Relaxed structures: NbSiC2

A uniaxial stress strained NbSiC2 along [11-20]. Positive strain is tensile. Indices refer to the conventional cell of the ordered crystal (P3m1). The atoms and the rest of the lattice relaxed, so that the only stress is the imposed one.

NbSiC2 (P3m1), -2% uniaxial strain along [11-20], relaxed in PBEsol (Quantum ESPRESSO):
{"group": "Cm", "cell": {"a": 5.57, "b": 3.14, "c": 21.863, "beta": 90.49}, "sites": [["C", "2a", 0.0069, 0, 0.1136], ["C", "2a", 0.1459, 0.5, 0.2482], ["C", "2a", 0.1627, 0.5, 0.5207], ["C", "2a", 0.1701, 0.5, 0.7483], ["C", "2a", 0.1757, 0.5, 0.9764], ["C", "2a", 0.3274, 0, 0.3852], ["C", "2a", 0.3444, 0, 0.863], ["C", "2a", 0.4959, 0.5, 0.6344], ["Nb", "2a", 0.0062, 0, 0.0205], ["Nb", "2a", 0.158, 0.5, 0.4218], ["Nb", "2a", 0.1769, 0.5, 0.1536], ["Nb", "2a", 0.3199, 0, 0.2895], ["Si", "2a", 0.1653, 0.5, 0.661], ["Si", "2a", 0.1771, 0.5, 0.8899], ["Si", "2a", 0.3393, 0, 0.7756], ["Si", "2a", 0.4949, 0.5, 0.5465]]}

NbSiC2 (P3m1), -1% uniaxial strain along [11-20], relaxed in PBEsol (Quantum ESPRESSO):
{"group": "Cm", "cell": {"a": 5.563, "b": 3.172, "c": 21.788, "beta": 90.07}, "sites": [["C", "2a", 0.1629, 0.5, 0.2485], ["C", "2a", 0.1662, 0.5, 0.5203], ["C", "2a", 0.1674, 0.5, 0.7484], ["C", "2a", 0.1684, 0.5, 0.9771], ["C", "2a", 0.334, 0, 0.3852], ["C", "2a", 0.3366, 0, 0.8634], ["C", "2a", 0.4981, 0.5, 0.6342], ["C", "2a", 0.4993, 0.5, 0.1143], ["Nb", "2a", 0.1655, 0.5, 0.421], ["Nb", "2a", 0.1677, 0.5, 0.1532], ["Nb", "2a", 0.332, 0, 0.289], ["Nb", "2a", 0.4999, 0.5, 0.0207], ["Si", "2a", 0.1658, 0.5, 0.6607], ["Si", "2a", 0.1692, 0.5, 0.8903], ["Si", "2a", 0.335, 0, 0.7756], ["Si", "2a", 0.4987, 0.5, 0.546]]}

NbSiC2 (P3m1), +1% uniaxial strain along [11-20], relaxed in PBEsol (Quantum ESPRESSO):
{"group": "Cm", "cell": {"a": 5.535, "b": 3.236, "c": 21.682, "beta": 90.05}, "sites": [["C", "2a", 0.168, 0.5, 0.3852], ["C", "2a", 0.1693, 0.5, 0.8639], ["C", "2a", 0.3313, 0, 0.2489], ["C", "2a", 0.3329, 0, 0.5198], ["C", "2a", 0.3336, 0, 0.7485], ["C", "2a", 0.3345, 0, 0.9781], ["C", "2a", 0.4979, 0.5, 0.634], ["C", "2a", 0.4989, 0.5, 0.115], ["Nb", "2a", 0.1667, 0.5, 0.2885], ["Nb", "2a", 0.3327, 0, 0.42], ["Nb", "2a", 0.3341, 0, 0.1531], ["Nb", "2a", 0.4994, 0.5, 0.0211], ["Si", "2a", 0.1679, 0.5, 0.7756], ["Si", "2a", 0.3322, 0, 0.6603], ["Si", "2a", 0.3353, 0, 0.8907], ["Si", "2a", 0.4987, 0.5, 0.5453]]}

NbSiC2 (P3m1), +2% uniaxial strain along [11-20], relaxed in PBEsol (Quantum ESPRESSO):
{"group": "Cm", "cell": {"a": 5.52, "b": 3.268, "c": 21.629, "beta": 90.08}, "sites": [["C", "2a", 0.1695, 0.5, 0.3852], ["C", "2a", 0.1716, 0.5, 0.8641], ["C", "2a", 0.3296, 0, 0.2491], ["C", "2a", 0.3328, 0, 0.5195], ["C", "2a", 0.3338, 0, 0.7485], ["C", "2a", 0.3352, 0, 0.9786], ["C", "2a", 0.4958, 0.5, 0.6339], ["C", "2a", 0.498, 0.5, 0.1154], ["Nb", "2a", 0.167, 0.5, 0.2883], ["Nb", "2a", 0.3323, 0, 0.4195], ["Nb", "2a", 0.335, 0, 0.153], ["Nb", "2a", 0.4985, 0.5, 0.0212], ["Si", "2a", 0.1689, 0.5, 0.7756], ["Si", "2a", 0.331, 0, 0.6601], ["Si", "2a", 0.3368, 0, 0.8909], ["Si", "2a", 0.4977, 0.5, 0.545]]}

NbSiC2 (P3m1), +2% uniaxial strain along [11-20], other dimensions held, relaxed in PBEsol (Quantum ESPRESSO):
{"group": "Cm", "cell": {"a": 5.549, "b": 3.268, "c": 21.734, "beta": 90.0}, "sites": [["C", "2a", 0.1695, 0.5, 0.6149], ["C", "2a", 0.17, 0.5, 0.1358], ["C", "2a", 0.33, 0, 0.751], ["C", "2a", 0.3335, 0, 0.4807], ["C", "2a", 0.3337, 0, 0.2515], ["C", "2a", 0.3341, 0, 0.0213], ["C", "2a", 0.4971, 0.5, 0.3662], ["C", "2a", 0.4988, 0.5, 0.8846], ["Nb", "2a", 0.1664, 0.5, 0.7118], ["Nb", "2a", 0.333, 0, 0.5806], ["Nb", "2a", 0.3348, 0, 0.847], ["Nb", "2a", 0.4981, 0.5, 0.9786], ["Si", "2a", 0.1682, 0.5, 0.2242], ["Si", "2a", 0.3318, 0, 0.3398], ["Si", "2a", 0.3356, 0, 0.1089], ["Si", "2a", 0.4988, 0.5, 0.455]]}
